Sr12SiGe3O4 (Pm)

This crystal was modelled from Sr3SiO (Pnma) by replacing 75% of the Si by Ge in an ordered pattern.

How was it computed?
We optimised the atoms and lattice with plane-wave r2SCAN in VASP, keeping the symmetry. We then ran the hybrid HSE06 (VASP) on the result. For comparison we relaxed it with PBEsol (VASP).

Computing times, on virtual CPUs of a shared Intel Xeon server
Method | k-points | One run
r2SCAN (VASP) | 3×2×3 | 4 min on 8 CPUs
PBEsol (VASP) | 3×2×3 | 4.2 min on 4 CPUs
HSE06 (VASP) | 2×1×2 | 2.4 min on 16 CPUs
One run is the wall time to compute the 20-atom cell from scratch, at fixed geometry with those k-points, plus any analysis of its bands, orbitals and charges, which differs between methods.

Where are the atoms?
The crystal is monoclinic (Pm). Its primitive cell in fractional coordinates:
a, b, c = 7.162, 10.12, 7.138 Å; α, β, γ = 90°, 90°, 90°
O 0 0.5001 0
O 0.4999 0.5001 0.5
O 0.4999 0.9999 0.5
O 0 0.9999 0
Ge 0.4753 0.75 0.9946
Ge 0.5246 0.25 0.0055
Ge 0.0245 0.25 0.4945
Si 0.9752 0.75 0.5054
Sr 0.0097 0.75 0.0601
Sr 0.9901 0.25 0.9399
Sr 0.4908 0.25 0.5603
Sr 0.5093 0.75 0.4398
Sr 0.2194 0.5314 0.7191
Sr 0.7807 0.4691 0.281
Sr 0.2804 0.4686 0.2192
Sr 0.7197 0.5317 0.7806
Sr 0.7197 0.9683 0.7806
Sr 0.2804 0.0314 0.2192
Sr 0.7807 0.0309 0.281
Sr 0.2194 0.9686 0.7191

What is known of its stability?
At 0 K, the machine-learned potential MACE-MPA-0 finds no imaginary vibration in a supercell of 80 atoms.

What does the calculation predict?
Property | Method and value
Band gap (eV) | r2SCAN gives 0.63, HSE06 gives 0.85, PBEsol gives 0.29
Formation energy (eV/atom) | r2SCAN gives −1.583, PBEsol gives −1.460
Volume per atom (Å³) | r2SCAN gives 25.87, PBEsol gives 25.18
Harmonic-mean electron mass (m_e) | r2SCAN gives 0.192

In r2SCAN the gap is direct; the valence edge is mainly Ge p; the conduction edge is mainly Sr d.